Computed properties of TaTi2Mo5 (P42/mmc)

This crystal was built from NbW2Mo5 (I4/mmm) by replacing Nb by Ta, then rearranging the Ta and W atoms into a pattern of space group P42/mmc, then replacing W by Ti.

How was it computed?
Our DFT code relaxed the cell in r2SCAN, with our DFT code's soft PAW datasets, plane waves to 500 eV, Gaussian smearing of 0.1 eV. That geometry also served for the hybrid HSE06 (our DFT code). A copy was also relaxed with PBEsol (our DFT code).

Computing times, on virtual CPUs of a shared AMD EPYC server
Method | k-points | One run
r2SCAN (our DFT code) | 5×5×5 | 70 s on 1 CPU
r2SCAN (VASP) | 5×5×5 | not given
PBEsol (our DFT code) | 5×5×5 | 36 s on 1 CPU
LAK (VASP) | 5×5×5 | not given
MS1 (VASP) | 5×5×5 | not given
HISS (our DFT code) | 5×5×5 | 80 s on 8 CPUs
HSE06 (our DFT code) | 5×5×5 | 70 s on 8 CPUs
One run is the wall time to compute the 16-atom cell from scratch, at fixed geometry with those k-points, plus any analysis of its bands, orbitals and charges, which differs between methods.

HSE06 tends to make a metal's bands too wide and its moments too large, so a GGA is often nearer to measurement. The density of states is a broadened average over interpolated bands, and can be 20% or more from the value at the Fermi level itself.

What does the calculation predict?
Property | Method and value
Formation energy (eV/atom) | r2SCAN gives −0.100, PBEsol gives −0.117
Volume per atom (Å³) | r2SCAN gives 15.86, PBEsol gives 15.51
Bulk modulus (GPa) | PBEsol gives 225
Density of states within 0.4 eV of E_F (states/eV per atom) | r2SCAN gives 1.00, HSE06 gives 0.89, PBEsol gives 0.98

It has no band gap in r2SCAN, and the states at the Fermi level are mainly Mo d and Ti d. It has none in HISS or HSE06 either.

What is known of its stability?
At 0 K, PBEsol finds no imaginary vibration at the zone centre.

Where are the atoms?
The crystal is tetragonal (P42/mmc). Its primitive cell in extended XYZ format, in Å:
16
Lattice="0 0 6.3263 -6.3263 0 0 0 -6.3393 0" pbc="T T T"
Ta 0 0 0
Ta 0 -3.17 0
Ti -3.163 -3.17 3.163
Ti -3.163 0 3.163
Ti -3.163 0 0
Ti 0 -3.17 3.163
Mo 0 0 3.163
Mo -3.163 -3.17 0
Mo -4.738 -4.754 1.588
Mo -1.588 -1.585 4.738
Mo -1.588 -4.754 1.588
Mo -4.738 -1.585 4.738
Mo -4.738 -4.754 4.738
Mo -1.588 -1.585 1.588
Mo -4.738 -1.585 1.588
Mo -1.588 -4.754 4.738